Orthorhombic TaV3Nb2Ru2 from first principles

TaV3Nb2Ru2 was derived from Ta2NbRu (P4/mmm) by replacing 75% of the Ta by V in an ordered pattern.

r2SCAN: meta-GGA DFT, gave the structure
HSE06: hybrid DFT, relaxed for itself
PBEsol: plane-wave DFT, relaxed for itself

Computing times, on virtual CPUs of a shared AMD EPYC server
Method | k-points | One run
r2SCAN | 9×9×9 | 77 s on 1 CPU
PBEsol | 9×9×9 | 61 s on 1 CPU
HSE06 | 7×7×7 | 43 s on 6 CPUs
One run is the wall time to compute the 8-atom cell from scratch, at fixed geometry with those k-points, plus any analysis of its bands, orbitals and charges, which differs between methods.

HSE06 tends to make a metal's bands too wide and its moments too large, so a GGA is often nearer to measurement. The density of states is a broadened average over interpolated bands, and can be 20% or more from the value at the Fermi level itself.

data_TaV3Nb2Ru2
_symmetry_space_group_name_H-M 'Fmmm'
_symmetry_Int_Tables_number 69
_cell_length_a 6.198
_cell_length_b 8.703
_cell_length_c 8.88
_cell_angle_alpha 90
_cell_angle_beta 90
_cell_angle_gamma 90
loop_
_atom_site_label
_atom_site_fract_x
_atom_site_fract_y
_atom_site_fract_z
Nb1 0.25 0 0.25
Ru1 0.25 0.25 0
V1 0 0.25 0.25
V2 0 0 0.5
Ta1 0 0 0

Property | Method and value
Formation energy (eV/atom) | r2SCAN gives −0.235, HSE06 gives −0.305, PBEsol gives −0.198
Volume per atom (Å³) | r2SCAN gives 14.97, HSE06 gives 14.80, PBEsol gives 14.68
Bulk modulus (GPa) | PBEsol gives 232
Density of states within 0.4 eV of E_F (states/eV per atom) | r2SCAN gives 0.62, HSE06 gives 0.45, PBEsol gives 0.67
Shear modulus (GPa) | PBEsol gives 97
Debye temperature from elasticity (K) | PBEsol gives 419

It has no band gap in r2SCAN. It has none in HSE06 either.

At 0 K, r2SCAN finds no imaginary vibration at the zone centre. Its r2SCAN energy of mixing from Ta2NbRu and V2NbRu in the P4/mmm structure is +34 meV/atom.